Trigonal SnWMoS6 from first principles

SnWMoS6 was built from SnTaMoS6 (P3m1; itself made from SnS2 by substitution) by replacing Ta by W.

VASP relaxed the cell in r2SCAN+rVV10, with PBE PAW potentials (S, Mo_sv, Sn_d, W_sv), a 450 eV cutoff, Gaussian smearing of 0.1 eV. That geometry also served for the hybrid HSE06 (VASP).

Computing times, on virtual CPUs of a shared AMD EPYC server
Method | k-points | One run
r2SCAN+rVV10 (VASP) | 10×10×2 | not given
TPSS (VASP) | 10×10×2 | not given
HSE06 (VASP) | 10×10×2 | not given
PBEsol+DMFT (w2dynamics) | 12×12×2 | 12 min on 8 CPUs
One run is the wall time to compute the 9-atom cell from scratch, at fixed geometry with those k-points, plus any analysis of its bands, orbitals and charges, which differs between methods. HSE06 (VASP) takes its exact exchange from every second k-point along each axis. DMFT's k-points and times are for primitive cells, which can have fewer atoms, and one run covers its bands and all the iterations of its loop.

A machine-learned potential finds that this structure, once disturbed, distorts and gains at least 86 meV per atom. The formation energy's elemental references include the S8 molecule. HSE06 tends to make a metal's bands too wide and its moments too large, so a GGA is often nearer to measurement. The density of states is a broadened average over interpolated bands, and can be 20% or more from the value at the Fermi level itself.

data_SnWMoS6
_symmetry_space_group_name_H-M 'P3m1'
_symmetry_Int_Tables_number 156
_cell_length_a 3.398
_cell_length_b 3.398
_cell_length_c 17.634
_cell_angle_alpha 90
_cell_angle_beta 90
_cell_angle_gamma 120
loop_
_atom_site_label
_atom_site_fract_x
_atom_site_fract_y
_atom_site_fract_z
S1 0.3333 0.6667 0.0888
S2 0.6667 0.3333 0.2552
S3 0.3333 0.6667 0.4209
S4 0.6667 0.3333 0.5789
S5 0.3333 0.6667 0.7439
S6 0.6667 0.3333 0.9123
Mo1 0 0 0.338
Sn1 0 0 0.0006
W1 0 0 0.6614

Property | r2SCAN+rVV10 | HSE06
Formation energy (eV/atom) | −0.582 | n/a
Volume per atom (Å³) | 19.60 | n/a
Density of states at E_F (states/eV per atom) | 0.26 | 0.17

It has no band gap in r2SCAN+rVV10, and the states at the Fermi level are mainly Mo d, W d and S p. It has none in HSE06 either. Dynamical mean-field theory (PBEsol+DMFT in w2dynamics; U = 3.2 eV and J = 0.53 eV on Mo d; a static U of 3 eV on S p) describes the paramagnet at 600 K. Such results depend on U and J, and some true Mott insulators stay metals. The paramagnet is a Fermi liquid. It has a mass enhancement of 1.1 and no large unscreened d moment.